Crystal record: CsTlHgS2 (P2/c)

The starting structure is a calculated one from the Alexandria database (agm004995975).

Our DFT code relaxed the cell in r2SCAN, with our DFT code's soft PAW datasets, plane waves to 500 eV, Gaussian smearing of 0.02 eV. A copy was also relaxed with the hybrid HSE06 (our DFT code) and PBEsol (our DFT code).

Computing times, on virtual CPUs of a shared AMD EPYC server
Method | k-points | One run
r2SCAN (our DFT code) | 4×5×4 | 84 s on 1 CPU
PBEsol (our DFT code) | 4×5×4 | 60 s on 1 CPU
DSH+SOC (our DFT code) | 2×3×2 | 4.2 min on 4 CPUs
HSE06 (our DFT code) | 2×3×2 | 74 s on 1 CPU
One run is the wall time to compute the 10-atom cell from scratch, at fixed geometry with those k-points, plus any analysis of its bands, orbitals and charges, which differs between methods. One run of DSH+SOC (our DFT code) leaves out the run for its permittivity. Semilocal runs correct the energies, forces and stresses of HSE06 (our DFT code) for a coarse k-mesh, and a single run's time leaves them out.

Spin-orbit coupling is left out of the properties listed below, though the crystal holds Hg and Tl. The formation energy's elemental references include the S8 molecule. The HSE06 k-mesh is coarse, which can put its gap about 0.05 eV off.

The crystal is monoclinic (P2/c). Its primitive cell in POSCAR format:
CsTlHgS2
1.0
7.557 0 -0.0571
0 5.837 0
-0.3533 0 8.1628
S Cs Hg Tl
4 2 2 2
Direct
0.2654 0.277 0.3903
0.7346 0.723 0.6097
0.7346 0.277 0.1097
0.2654 0.723 0.8903
0 0.2483 0.75
0 0.7517 0.25
0.5 0.5 0.5
0.5 0.5 0
0.5 0.0401 0.75
0.5 0.9599 0.25

Band gap (eV): r2SCAN gives 1.85, HSE06 gives 2.41, PBEsol gives 1.35
Formation energy (eV/atom): r2SCAN gives −0.696, HSE06 gives −0.633, PBEsol gives −0.562
Volume per atom (Å³): r2SCAN gives 35.99, HSE06 gives 38.84, PBEsol gives 34.02
Mean static permittivity: r2SCAN gives 9.3, PBEsol gives 11.2
Harmonic-mean electron mass (m_e): r2SCAN gives 0.421, HSE06 gives 0.475, PBEsol gives 0.371
Long-wavelength refractive index: r2SCAN gives 2.15, PBEsol gives 2.32

In r2SCAN the gap is direct; the valence edge is mainly S p. LDA in the program VASP has no result, as it relaxes the crystal to another structure. Local-orbital optB88-vdW in the program CP2K has no result, as it relaxes the crystal to another structure.

At 0 K, r2SCAN finds no imaginary vibration at the zone centre, though PBEsol finds it unstable against strain.